Relaxed structures: Zr3WMo2N6

The amount of Hf in Zr3WMo2N6 was varied, by putting it in place of one Zr atom (site 2 of 3) in cells of 36 and 24 atoms. In each cell the atoms and the lattice relaxed.

Zr3WMo2N6 (R3), relaxed in r2SCAN+SOC:
{"group": "R3", "cell": {"a": 5.146, "c": 17.435}, "sites": [["Mo", "3a", 0, 0, 0.1669], ["Mo", "3a", 0, 0, 0.6664], ["N", "9b", 0.0026, 0.6789, 0.0811], ["N", "9b", 0.0081, 0.3408, 0.5855], ["W", "3a", 0, 0, 0.0016], ["Zr", "3a", 0, 0, 0.3316], ["Zr", "3a", 0, 0, 0.5015], ["Zr", "3a", 0, 0, 0.8321]]}

Hf substituting for Zr (site 2 of 3) in Zr3WMo2N6 (R3), 11.1% Hf, relaxed in PBEsol:
36
Lattice="2.5484 1.4713 5.7927 -5.0971 -2.9418 5.7926 -0.0002 -8.8258 -0.0004" pbc="T T T"
Mo -0.004 -8.825 2.903
Zr 0 -5.885 2.917
Mo -2.547 -4.409 2.902
Zr -0.005 -2.942 2.877
Zr -2.548 -1.47 2.914
N -3.378 -8.8 4.384
N -0.882 -7.349 4.386
N -3.399 -5.913 4.363
N 1.711 -5.916 4.384
N -0.831 -4.387 4.378
N -3.43 -2.94 4.377
N 1.672 -2.924 4.368
N -0.838 -1.5 4.383
N 1.727 0.013 4.369
W -2.558 -7.35 5.815
Mo -5.088 -5.884 5.787
Mo -0.002 -5.874 5.79
Zr -2.55 -4.417 5.769
W -0.004 -2.951 5.814
W -5.086 -2.943 5.814
Mo -2.553 -1.476 5.788
Zr 0.004 0 5.767
N -4.282 -10.351 7.202
N -1.729 -8.766 7.197
N -4.184 -7.357 7.207
N 0.917 -7.357 7.2
N -1.738 -5.927 7.22
N -4.264 -4.357 7.219
N 0.818 -4.357 7.207
N -1.642 -2.955 7.216
N 0.813 -1.527 7.201
Zr -2.549 -10.292 8.669
Mo -2.546 -7.358 8.695
Zr 0.004 -5.888 8.67
Hf -2.549 -4.413 8.709
Zr -2.552 -7.351 11.561

Hf substituting for Zr (site 2 of 3) in Zr3WMo2N6 (R3), 16.7% Hf, relaxed in PBEsol:
24
Lattice="2.5477 -4.4129 0 -2.5477 -4.4129 0 2.5477 1.471 -11.5799" pbc="T T T"
W 0 -2.942 -11.561
N 0.818 -4.356 -10.17
N 3.462 -2.943 -10.17
N 0.815 -1.526 -10.17
Zr 2.548 -4.413 -8.665
Mo 0 -2.942 -8.678
Zr 2.548 -1.471 -8.704
N 1.665 -5.877 -7.198
N 1.721 -2.916 -7.198
N 1.709 -0.032 -7.198
W 0 -5.884 -5.764
Mo 2.548 -4.413 -5.791
Zr 0 -2.942 -5.813
N 0.831 -7.298 -4.366
N 0.809 -4.457 -4.366
N 0.907 -1.484 -4.366
Mo 0 -5.884 -2.889
Zr 2.548 -4.413 -2.915
Hf 0 -2.942 -2.874
N 1.724 -5.871 -1.426
N -0.873 -4.397 -1.426
N 1.697 -2.97 -1.426
Zr 0 -5.884 -0.028
Mo 0 -2.942 -0.006

Hf substituting for Zr (site 2 of 3) in Zr3WMo2N6 (R3), 16.7% Hf, relaxed in r2SCAN+SOC:
24
Lattice="2.5705 -4.4523 0 -2.5705 -4.4523 0 2.5705 1.4841 -11.6122" pbc="T T T"
W 0 -2.968 -11.586
N 0.839 -4.398 -10.201
N 3.484 -2.98 -10.201
N 0.819 -1.527 -10.201
Zr 2.571 -4.452 -8.684
Mo 0 -2.968 -8.705
Zr 2.571 -1.484 -8.729
N 1.673 -5.931 -7.216
N 1.739 -2.935 -7.216
N 1.73 -0.038 -7.216
W 0 -5.936 -5.773
Mo 2.571 -4.452 -5.806
Zr 0 -2.968 -5.836
N 0.854 -7.366 -4.377
N 0.811 -4.482 -4.377
N 0.905 -1.509 -4.377
Mo 0 -5.936 -2.899
Zr 2.571 -4.452 -2.923
Hf 0 -2.968 -2.877
N 1.743 -5.92 -1.432
N -0.886 -4.435 -1.432
N 1.713 -3.002 -1.432
Zr 0 -5.936 -0.037
Mo 0 -2.968 -0.007
